Gd3Au3Sb4 (I-43d)

The starting structure is Materials Project mp-1188599.

Method
VASP relaxed the atoms and the lattice in PBE+U, with PBE PAW potentials (Sb, Gd, Au), a 520 eV cutoff, Gaussian smearing of 0.1 eV, U = 6 eV on Gd f and 4×4×4 k-points along the computed cell's own vectors. The spins are collinear and spin–orbit coupling is left out, so no moment has an orbital part. An atom's moment is the part within a sphere round it, so the atoms' moments needn't add up to the cell's. In a test, a search of spin orders like the one below ended with antiparallel spins for three in four known antiferromagnets, and with parallel ones for seven in eight ferromagnets.

Computing times, on virtual CPUs of a shared server
Method | k-points | Work | Runs | Total CPU time
PBE+U (VASP) | 4×4×4 | 1 cell of 20 atoms, relaxed | 6 | 17 h
A total includes any relaxation, mostly from another method's geometry, and further runs for band edges, spin states, other properties or references, whose cells and meshes can differ.

The PBE+U formation energy is against the pure elements, each relaxed by the same method, and has no fitted corrections. In a test on known compounds, such values lay typically 0.05 eV per atom from measured enthalpies, and over 0.18 in one case of ten. It doesn't show whether the crystal is stable against other compounds.

Structure
The crystal is cubic (I-43d). Its 20-atom cell in POSCAR format:
Gd3Au3Sb4
1.0
-5.0044 5.0044 5.0044
5.0044 -5.0044 5.0044
5.0044 5.0044 -5.0044
Sb Gd Au
8 6 6
Direct
0.6762 0.5 0
0.5 0 0.6762
0 0.6762 0.5
0.8238 0.8238 0.8238
0.5 0 0.1762
0.1762 0.5 0
0 0.1762 0.5
0.3238 0.3238 0.3238
0.875 0.25 0.125
0.625 0.75 0.375
0.25 0.125 0.875
0.75 0.375 0.625
0.125 0.875 0.25
0.375 0.625 0.75
0.375 0.25 0.625
0.125 0.75 0.875
0.25 0.625 0.375
0.75 0.875 0.125
0.625 0.375 0.25
0.875 0.125 0.75

Spin moments in μB, in the same order of atoms:
PBE+U: 0.00 0.00 0.00 0.00 0.00 0.00 0.00 0.00 6.91 6.91 6.91 −6.91 −6.91 −6.91 0.01 0.01 0.00 0.00 −0.01 −0.01

Results
Net spin moment of the 20-atom cell: PBE+U gives 0.00 μB
Formation energy: PBE+U gives −0.826 eV/atom
Volume: PBE+U gives 25.07 Å³ per atom

In PBE+U the state given has antiparallel spins that cancel, and a gap at the computed k-points. Its spins started with sizes of 7 μB on Gd. The crystal was first relaxed from a start with parallel spins, and two other patterns of signs were then tried at that geometry. The lower lay 7 meV per atom of Gd below the first state, so it was relaxed in its turn and is the one given. The first had parallel spins, with a net moment of 42.00 μB for this cell. So small a difference leaves the true order open. The relaxation kept the symmetry of the atoms and their starting spins. Any distortions of under 0.02 Å were then averaged out.